Relaxed structures: W4Ge3Si5

In W4Ge3Si5, one Ge atom in 6 (site 2 of 3) was replaced by Al, As or Sn. All runs used one cell of 24 atoms, in which the atoms and the lattice relaxed.

Al substituting for Ge (site 2 of 3) in W4Ge3Si5 (Amm2), 1 in 6, relaxed in r2SCAN:
24
Lattice="6.4927 0 0 0 -6.4993 0 3.2464 -3.2496 -7.9682" pbc="T T T"
Si 3.27 -8.14 -6.69
Si 6.469 -8.14 -6.69
Si 3.27 -4.858 -6.69
Si 6.469 -4.858 -6.69
Ge 4.87 -6.499 -5.303
Ge 8.116 -6.499 -5.321
Al 4.87 -3.25 -5.317
Ge 8.116 -3.25 -5.308
W 3.233 -8.089 -3.944
W 6.506 -8.089 -3.944
W 3.233 -4.91 -3.944
W 6.506 -4.91 -3.944
Si 1.623 -6.499 -2.661
Ge 4.87 -3.25 -2.689
Si 4.87 -6.499 -2.649
Ge 1.623 -3.25 -2.629
Si 3.253 -4.904 -1.304
Si 6.487 -4.904 -1.304
Si 3.253 -1.595 -1.304
Si 6.487 -1.595 -1.304
W 1.623 -6.499 -0.025
W 4.87 -6.499 -0.019
W 1.623 -3.25 -0.004
W 4.87 -3.25 -0.009

Al substituting for Ge (site 2 of 3) in W4Ge3Si5 (Amm2), 1 in 6, relaxed in PBEsol:
24
Lattice="6.4706 0 0 0 -6.477 0 3.2353 -3.2385 -7.9743" pbc="T T T"
Si 3.257 -8.111 -6.691
Si 6.449 -8.111 -6.691
Si 3.257 -4.843 -6.691
Si 6.449 -4.843 -6.691
Ge 4.853 -6.477 -5.309
Ge 8.088 -6.477 -5.327
Al 4.853 -3.238 -5.322
Ge 8.088 -3.238 -5.313
W 3.222 -8.061 -3.947
W 6.484 -8.061 -3.947
W 3.222 -4.893 -3.947
W 6.484 -4.893 -3.947
Si 1.618 -6.477 -2.66
Ge 4.853 -3.238 -2.69
Si 4.853 -6.477 -2.649
Ge 1.618 -3.238 -2.632
Si 3.241 -4.886 -1.308
Si 6.465 -4.886 -1.308
Si 3.241 -1.591 -1.308
Si 6.465 -1.591 -1.308
W 1.618 -6.477 -0.024
W 4.853 -6.477 -0.018
W 1.618 -3.238 -0.004
W 4.853 -3.238 -0.009

As substituting for Ge (site 2 of 3) in W4Ge3Si5 (Amm2), 1 in 6, relaxed in r2SCAN:
24
Lattice="6.5129 0 0 0 -6.5141 0 3.2565 -3.2571 -7.953" pbc="T T T"
W 8.141 -6.514 -7.951
Si 3.239 -8.116 -6.702
Si 6.531 -8.116 -6.702
Si 3.239 -4.912 -6.702
Si 6.531 -4.912 -6.702
Ge 4.885 -6.514 -5.294
Ge 8.141 -6.514 -5.278
As 4.885 -3.257 -5.283
Ge 8.141 -3.257 -5.3
W 3.266 -8.127 -3.954
W 6.504 -8.127 -3.954
W 3.266 -4.902 -3.954
W 6.504 -4.902 -3.954
Si 1.628 -6.514 -2.642
Si 4.885 -6.514 -2.649
Ge 1.628 -3.257 -2.635
Ge 4.885 -3.257 -2.598
Si 3.251 -4.926 -1.302
Si 6.518 -4.926 -1.302
Si 3.251 -1.588 -1.302
Si 6.518 -1.588 -1.302
W 1.628 -6.514 -0.003
W 4.885 -6.514 -0.019
W 1.628 -3.257 -0.003

As substituting for Ge (site 2 of 3) in W4Ge3Si5 (Amm2), 1 in 6, relaxed in PBEsol:
24
Lattice="6.4858 0 0 0 -6.4878 0 3.2429 -3.2439 -7.9657" pbc="T T T"
Si 3.226 -8.086 -6.707
Si 6.502 -8.086 -6.707
Si 3.226 -4.89 -6.707
Si 6.502 -4.89 -6.707
Ge 4.864 -6.488 -5.308
Ge 8.107 -6.488 -5.293
As 4.864 -3.244 -5.296
Ge 8.107 -3.244 -5.312
W 3.251 -8.093 -3.96
W 6.477 -8.093 -3.96
W 3.251 -4.882 -3.96
W 6.477 -4.882 -3.96
Si 1.621 -6.488 -2.643
Si 4.864 -6.488 -2.649
Ge 1.621 -3.244 -2.636
Ge 4.864 -3.244 -2.604
Si 3.238 -4.903 -1.306
Si 6.491 -4.903 -1.306
Si 3.238 -1.585 -1.306
Si 6.491 -1.585 -1.306
W 1.621 -6.488 -0.002
W 4.864 -6.488 -0.019
W 1.621 -3.244 -0.003
W 4.864 -3.244 0.001

Sn substituting for Ge (site 2 of 3) in W4Ge3Si5 (Amm2), 1 in 6, relaxed in r2SCAN:
24
Lattice="6.5407 0 0 0 -6.5504 0 3.2703 -3.2752 -8.0192" pbc="T T T"
W 4.905 -6.55 -8.017
Si 3.244 -8.152 -6.784
Si 6.567 -8.152 -6.784
Si 3.244 -4.949 -6.784
Si 6.567 -4.949 -6.784
Sn 4.905 -3.275 -5.364
Ge 4.905 -6.55 -5.317
Ge 8.176 -6.55 -5.323
Ge 8.176 -3.275 -5.323
W 3.245 -8.138 -3.941
W 6.566 -8.138 -3.941
W 3.245 -4.963 -3.941
W 6.566 -4.963 -3.941
Si 1.635 -6.55 -2.663
Si 4.905 -6.55 -2.661
Ge 1.635 -3.275 -2.641
Ge 4.905 -3.275 -2.639
Si 3.265 -4.956 -1.318
Si 6.546 -4.956 -1.318
Si 3.265 -1.595 -1.318
Si 6.546 -1.595 -1.318
W 1.635 -6.55 -0.057
W 4.905 -6.55 -0.014
W 4.905 -3.275 -0.017

Sn substituting for Ge (site 2 of 3) in W4Ge3Si5 (Amm2), 1 in 6, relaxed in PBEsol:
24
Lattice="6.513 0 0 0 -6.5233 0 3.2565 -3.2616 -8.0303" pbc="T T T"
W 4.885 -6.523 -8.029
Si 3.23 -8.119 -6.788
Si 6.54 -8.119 -6.788
Si 3.23 -4.928 -6.788
Si 6.54 -4.928 -6.788
Sn 4.885 -3.262 -5.372
Ge 4.885 -6.523 -5.332
Ge 8.141 -6.523 -5.338
Ge 8.141 -3.262 -5.336
W 3.23 -8.103 -3.947
W 6.539 -8.103 -3.947
W 3.23 -4.944 -3.947
W 6.539 -4.944 -3.947
Si 1.628 -6.523 -2.66
Si 4.885 -6.523 -2.661
Ge 1.628 -3.262 -2.644
Ge 4.885 -3.262 -2.641
Si 3.251 -4.933 -1.323
Si 6.518 -4.933 -1.323
Si 3.251 -1.591 -1.323
Si 6.518 -1.591 -1.323
W 1.628 -6.523 -0.056
W 4.885 -6.523 -0.013
W 4.885 -3.262 -0.019
